Computed properties of CuHg2AlSe4 (I-4)

The starting structure is a calculated one from the Alexandria database (agm004786372).

How was it computed?
We optimised the atoms and lattice with plane-wave r2SCAN in VASP, keeping the symmetry. For comparison we relaxed it with the hybrid HSE06 (VASP) and PBEsol (Quantum ESPRESSO).

Computing times, on virtual CPUs of a shared Intel Xeon server
Method | k-points | One run
r2SCAN (VASP) | 6×6×6 | not given
r2SCAN (GPAW) | 6×6×6 | 9.7 min on 8 CPUs
PBEsol (Quantum ESPRESSO) | 6×6×6 | not given
TM (VASP) | 6×6×6 | not given
SCAN (GPAW) | 6×6×6 | 9.7 min on 8 CPUs
B3PW91 (VASP) | 3×3×3 | not given
HSE06 (VASP) | 3×3×3 | not given
One run is the wall time to compute the 8-atom cell from scratch, at fixed geometry with those k-points, plus any analysis of its bands, orbitals and charges, which differs between methods. Semilocal runs correct the energies, forces and stresses of B3PW91 (VASP) and HSE06 (VASP) for a coarse k-mesh, and a single run's time leaves them out.

Spin-orbit coupling is left out of the properties listed below, though the crystal holds Hg. The HSE06 k-mesh is coarse, which can put its gap about 0.05 eV off.

Where are the atoms?
The crystal is tetragonal (I-4). Its primitive cell in JSON:
{"lattice_angstrom": [[-2.9592, 2.9592, 5.7712], [2.9592, -2.9592, 5.7712], [2.9592, 2.9592, -5.7712]], "species": ["Al", "Cu", "Se", "Se", "Se", "Se", "Hg", "Hg"], "fractional": [[0.75, 0.25, 0.5], [0.0, 0.0, 0.0], [0.6664, 0.1268, 0.0423], [0.8732, 0.9155, 0.5396], [0.0845, 0.6242, 0.9577], [0.3758, 0.3336, 0.4604], [0.5, 0.5, 0.0], [0.25, 0.75, 0.5]]}

What is known of its stability?
At 0 K, PBEsol finds no imaginary vibration at the zone centre, though local-orbital PBEsol in the program SIESTA finds a vibration that is very soft or unstable.

What does the calculation predict?
Property | Method and value
Band gap (eV) | r2SCAN gives 0.14, HSE06 gives 0.87, PBEsol gives 0.00
Formation energy (eV/atom) | r2SCAN gives −0.503, HSE06 gives −0.560, PBEsol gives −0.395
Volume per atom (Å³) | r2SCAN gives 25.27, HSE06 gives 25.41, PBEsol gives 24.76
Bulk modulus (GPa) | r2SCAN gives 59, PBEsol gives 61

The r2SCAN gap is so narrow that the bands may be crossed or inverted.